Relaxed structures: CH3F2NOS

In CH3F2NOS at 0.5 GPa, every C atom was replaced by Si or Ge. Each began in the structure of CH3F2NOS, and the atoms and the lattice relaxed at 0.5 GPa within its symmetry.

CH3F2NOS (P-1), at 0.5 GPa, relaxed in HSE06+D3 (VASP):
{"group": "P-1", "cell": {"a": 5.066, "b": 6.184, "c": 6.886, "alpha": 68.76, "beta": 80.11, "gamma": 80.81}, "sites": [["C", "2i", 0.3161, 0.3574, 0.3977], ["F", "2i", 0.2267, 0.3041, 0.9773], ["F", "2i", 0.2973, 0.9465, 0.2223], ["H", "2i", 0.2445, 0.4169, 0.5298], ["H", "2i", 0.3877, 0.5035, 0.2634], ["H", "2i", 0.4821, 0.2208, 0.4391], ["N", "2i", 0.0902, 0.2728, 0.3521], ["O", "2i", 0.1551, 0.894, 0.8315], ["S", "2i", 0.087, 0.1642, 0.1988]]}

CH3F2NOS (P-1), at 0.5 GPa, relaxed in r2SCAN+D3(BJ)-ATM (our DFT code):
{"group": "P-1", "cell": {"a": 5.01, "b": 6.132, "c": 6.849, "alpha": 69.05, "beta": 80.5, "gamma": 80.63}, "sites": [["C", "2i", 0.3156, 0.3553, 0.3991], ["F", "2i", 0.2228, 0.3102, 0.9788], ["F", "2i", 0.3033, 0.9449, 0.22], ["H", "2i", 0.2491, 0.4188, 0.5304], ["H", "2i", 0.3845, 0.4999, 0.2617], ["H", "2i", 0.4833, 0.2165, 0.4393], ["N", "2i", 0.0796, 0.2696, 0.3604], ["O", "2i", 0.1617, 0.8996, 0.8336], ["S", "2i", 0.0824, 0.162, 0.2004]]}

SiH3F2NOS (P-1), at 0.5 GPa, relaxed in HSE06+D3 (VASP):
{"group": "P-1", "cell": {"a": 5.413, "b": 6.777, "c": 7.239, "alpha": 64.18, "beta": 82.82, "gamma": 84.0}, "sites": [["F", "2i", 0.1362, 0.3011, 0.9574], ["F", "2i", 0.2841, 0.9703, 0.1893], ["H", "2i", 0.2343, 0.4465, 0.5217], ["H", "2i", 0.4059, 0.5646, 0.1677], ["H", "2i", 0.4421, 0.7804, 0.5676], ["N", "2i", 0.1102, 0.2415, 0.3208], ["O", "2i", 0.1524, 0.948, 0.8049], ["S", "2i", 0.0716, 0.1429, 0.1874], ["Si", "2i", 0.3401, 0.3729, 0.3627]]}

SiH3F2NOS (P-1), at 0.5 GPa, relaxed in rVV10 (our DFT code):
{"group": "P-1", "cell": {"a": 5.371, "b": 6.659, "c": 7.159, "alpha": 64.55, "beta": 81.68, "gamma": 82.05}, "sites": [["F", "2i", 0.1388, 0.31, 0.95], ["F", "2i", 0.3027, 0.961, 0.1863], ["H", "2i", 0.2354, 0.4628, 0.5168], ["H", "2i", 0.4124, 0.556, 0.1585], ["H", "2i", 0.4408, 0.7932, 0.5614], ["N", "2i", 0.0983, 0.2401, 0.3322], ["O", "2i", 0.1551, 0.9544, 0.8067], ["S", "2i", 0.0706, 0.1405, 0.1896], ["Si", "2i", 0.3425, 0.3724, 0.3626]]}

SiH3F2NOS (P-1), at 0.5 GPa, relaxed in r2SCAN+D3(BJ) (our DFT code):
{"group": "P-1", "cell": {"a": 5.355, "b": 6.655, "c": 7.131, "alpha": 64.82, "beta": 82.49, "gamma": 83.5}, "sites": [["F", "2i", 0.1288, 0.3092, 0.957], ["F", "2i", 0.2944, 0.9736, 0.1839], ["H", "2i", 0.2389, 0.4543, 0.5249], ["H", "2i", 0.4091, 0.5583, 0.1671], ["H", "2i", 0.4437, 0.7902, 0.5626], ["N", "2i", 0.0972, 0.2401, 0.3314], ["O", "2i", 0.1546, 0.9578, 0.8052], ["S", "2i", 0.068, 0.1415, 0.1894], ["Si", "2i", 0.3392, 0.3703, 0.3669]]}

SiH3F2NOS (P-1), at 0.5 GPa, relaxed in r2SCAN+D3(BJ)-ATM (our DFT code):
{"group": "P-1", "cell": {"a": 5.368, "b": 6.671, "c": 7.149, "alpha": 64.92, "beta": 82.64, "gamma": 83.66}, "sites": [["F", "2i", 0.1279, 0.3081, 0.9584], ["F", "2i", 0.2907, 0.9732, 0.1853], ["H", "2i", 0.2388, 0.4541, 0.5243], ["H", "2i", 0.41, 0.5561, 0.1685], ["H", "2i", 0.446, 0.7911, 0.5612], ["N", "2i", 0.0964, 0.2403, 0.3314], ["O", "2i", 0.1566, 0.9564, 0.8051], ["S", "2i", 0.0662, 0.1417, 0.19], ["Si", "2i", 0.3386, 0.3694, 0.3674]]}

GeH3F2NOS (P-1), at 0.5 GPa, relaxed in HSE06+D3 (VASP):
{"group": "P-1", "cell": {"a": 5.524, "b": 6.843, "c": 7.2, "alpha": 63.26, "beta": 81.71, "gamma": 83.76}, "sites": [["F", "2i", 0.1491, 0.2933, 0.9561], ["F", "2i", 0.276, 0.9672, 0.209], ["Ge", "2i", 0.3359, 0.3849, 0.3533], ["H", "2i", 0.231, 0.4519, 0.524], ["H", "2i", 0.3887, 0.5826, 0.1446], ["H", "2i", 0.4498, 0.7801, 0.5857], ["N", "2i", 0.0826, 0.2486, 0.3215], ["O", "2i", 0.1508, 0.9486, 0.8088], ["S", "2i", 0.0647, 0.1431, 0.1908]]}

GeH3F2NOS (P-1), at 0.5 GPa, relaxed in rVV10 (our DFT code):
{"group": "P-1", "cell": {"a": 5.5, "b": 6.721, "c": 7.118, "alpha": 63.6, "beta": 80.36, "gamma": 81.7}, "sites": [["F", "2i", 0.1537, 0.3057, 0.9476], ["F", "2i", 0.2992, 0.961, 0.2033], ["Ge", "2i", 0.3395, 0.3871, 0.3527], ["H", "2i", 0.2324, 0.4663, 0.5233], ["H", "2i", 0.3897, 0.5814, 0.1343], ["H", "2i", 0.4452, 0.7911, 0.5841], ["N", "2i", 0.0713, 0.2475, 0.3344], ["O", "2i", 0.1482, 0.9554, 0.8106], ["S", "2i", 0.0662, 0.1419, 0.193]]}

GeH3F2NOS (P-1), at 0.5 GPa, relaxed in r2SCAN+D3(BJ) (our DFT code):
{"group": "P-1", "cell": {"a": 5.485, "b": 6.737, "c": 7.077, "alpha": 63.91, "beta": 81.26, "gamma": 83.82}, "sites": [["F", "2i", 0.1415, 0.304, 0.9548], ["F", "2i", 0.2841, 0.9745, 0.2029], ["Ge", "2i", 0.3329, 0.3859, 0.3556], ["H", "2i", 0.2346, 0.4591, 0.5279], ["H", "2i", 0.3855, 0.5817, 0.1421], ["H", "2i", 0.4541, 0.7832, 0.587], ["N", "2i", 0.0678, 0.248, 0.3336], ["O", "2i", 0.1532, 0.958, 0.8079], ["S", "2i", 0.0597, 0.1432, 0.1935]]}

GeH3F2NOS (P-1), at 0.5 GPa, relaxed in r2SCAN+D3(BJ)-ATM (our DFT code):
{"group": "P-1", "cell": {"a": 5.499, "b": 6.752, "c": 7.094, "alpha": 64.05, "beta": 81.46, "gamma": 83.93}, "sites": [["F", "2i", 0.1403, 0.3031, 0.9565], ["F", "2i", 0.2806, 0.9743, 0.2043], ["Ge", "2i", 0.3324, 0.3844, 0.357], ["H", "2i", 0.2347, 0.4587, 0.528], ["H", "2i", 0.3868, 0.5788, 0.1442], ["H", "2i", 0.4564, 0.7853, 0.5843], ["N", "2i", 0.0669, 0.2482, 0.3338], ["O", "2i", 0.155, 0.9565, 0.8082], ["S", "2i", 0.0579, 0.1435, 0.1941]]}
